Relaxed structures: BiAsN2F2

Sheets with different numbers of (010) layers were taken from layered BiAsN2F2, stacked as in the bulk. Indices refer to the conventional cell of the ordered crystal (C2/c). Each sheet stands free in vacuum, and its atoms and in-plane lattice relaxed.

BiAsN2F2 (C2/c), relaxed in PBE+D3(BJ) (VASP):
{"group": "C2/c", "cell": {"a": 7.387, "b": 12.162, "c": 5.261, "beta": 127.46}, "sites": [["As", "4e", 0, 0.1595, 0.25], ["Bi", "4e", 0, 0.3431, 0.75], ["F", "8f", 0.1972, 0.0576, 0.5346], ["N", "8f", 0.1547, 0.22, 0.1399]]}

A sheet of BiAsN2F2 (C2/c), 1 layer, relaxed in PBE+D3(BJ) (VASP):
12
Lattice="5.9529 0.0223 0 -0.6418 5.1461 0 0 0 17.6731" pbc="T T F"
F 3.265 0.512 6.47
F 5.022 4.667 6.47
As 4.465 0.017 7.704
Bi 1.167 2.579 7.716
N 5.219 1.384 8.451
N 3.069 3.795 8.451
N 2.242 1.373 9.222
N 0.093 3.784 9.222
As 1.488 0.006 9.97
Bi 4.144 2.59 9.957
F 0.289 0.501 11.203
F 2.046 4.656 11.203

A sheet of BiAsN2F2 (C2/c), 2 layers, relaxed in PBE+D3(BJ) (VASP):
24
Lattice="5.9302 0.0061 0 -0.6539 5.1786 0 0 0 23.7055" pbc="T T F"
F 3.247 0.496 6.419
F 4.994 4.692 6.419
As 4.448 0.005 7.654
Bi 1.156 2.591 7.653
N 5.196 1.375 8.403
N 3.046 3.813 8.403
N 2.225 1.378 9.155
N 0.086 3.804 9.155
As 1.483 0.002 9.892
Bi 4.121 2.594 9.908
F 0.258 0.463 11.129
F 2.053 4.718 11.129
F 2.38 2.129 12.576
F -0.069 3.053 12.576
Bi 4.448 0.005 13.798
As 1.156 2.591 13.813
N 0.413 1.215 14.55
N 1.898 3.967 14.55
N 3.373 1.223 15.303
N 4.869 3.964 15.303
Bi 1.483 0.002 16.052
As 4.121 2.594 16.052
F 5.321 2.103 17.287
F 2.92 3.085 17.287
